Relaxed structures: HfSnO4

One point defect at a time was put into HfSnO4: Sn vacancy; Hf vacancy. The perfect cell has 48 atoms. Its lattice was held, and the atoms relaxed.

A neutral Sn vacancy in HfSnO4 (P-421m), 48-atom cell, spin-polarized, relaxed in PBEsol:
{"group": "Fmm2", "cell": {"a": 13.575, "b": 13.575, "c": 12.882}, "sites": [["Hf", "4a", 0, 0, 0.4428], ["Hf", "4a", 0, 0, 0.9285], ["Hf", "8b", 0.25, 0.25, 0.4384], ["Hf", "8c", 0, 0.2456, 0.5639], ["Hf", "8d", 0.2463, 0, 0.0654], ["O", "8c", 0, 0.1514, 0.186], ["O", "8c", 0, 0.1535, 0.937], ["O", "8c", 0, 0.1535, 0.4352], ["O", "8c", 0, 0.1548, 0.6894], ["O", "8d", 0.0954, 0, 0.0607], ["O", "8d", 0.0959, 0, 0.3101], ["O", "8d", 0.1065, 0, 0.5466], ["O", "8d", 0.1094, 0, 0.8255], ["O", "16e", 0.1526, 0.2499, 0.3137], ["O", "16e", 0.1531, 0.2483, 0.5641], ["O", "16e", 0.2473, 0.0988, 0.1877], ["O", "16e", 0.2496, 0.0978, 0.4378], ["Sn", "4a", 0, 0, 0.185], ["Sn", "8b", 0.25, 0.25, 0.1892], ["Sn", "8c", 0, 0.2497, 0.8114], ["Sn", "8d", 0.2439, 0, 0.3121]]}

A neutral Hf vacancy in HfSnO4 (P-421m), 48-atom cell, spin-polarized, relaxed in PBEsol:
{"group": "Fmm2", "cell": {"a": 13.575, "b": 13.575, "c": 12.882}, "sites": [["Hf", "4a", 0, 0, 0.8089], ["Hf", "8b", 0.25, 0.25, 0.3131], ["Hf", "8c", 0, 0.2498, 0.1922], ["Hf", "8d", 0.2426, 0, 0.1893], ["O", "8c", 0, 0.0973, 0.6855], ["O", "8c", 0, 0.0975, 0.9347], ["O", "8c", 0, 0.1036, 0.4449], ["O", "8c", 0, 0.1044, 0.1703], ["O", "8d", 0.1524, 0, 0.5652], ["O", "8d", 0.1525, 0, 0.0597], ["O", "8d", 0.1533, 0, 0.8118], ["O", "8d", 0.1552, 0, 0.316], ["O", "16e", 0.0977, 0.2484, 0.8146], ["O", "16e", 0.0981, 0.2488, 0.5635], ["O", "16e", 0.2483, 0.1533, 0.1871], ["O", "16e", 0.2492, 0.1526, 0.9384], ["Sn", "4a", 0, 0, 0.0603], ["Sn", "4a", 0, 0, 0.559], ["Sn", "8b", 0.25, 0.25, 0.0624], ["Sn", "8c", 0, 0.2472, 0.9388], ["Sn", "8d", 0.2476, 0, 0.4389]]}
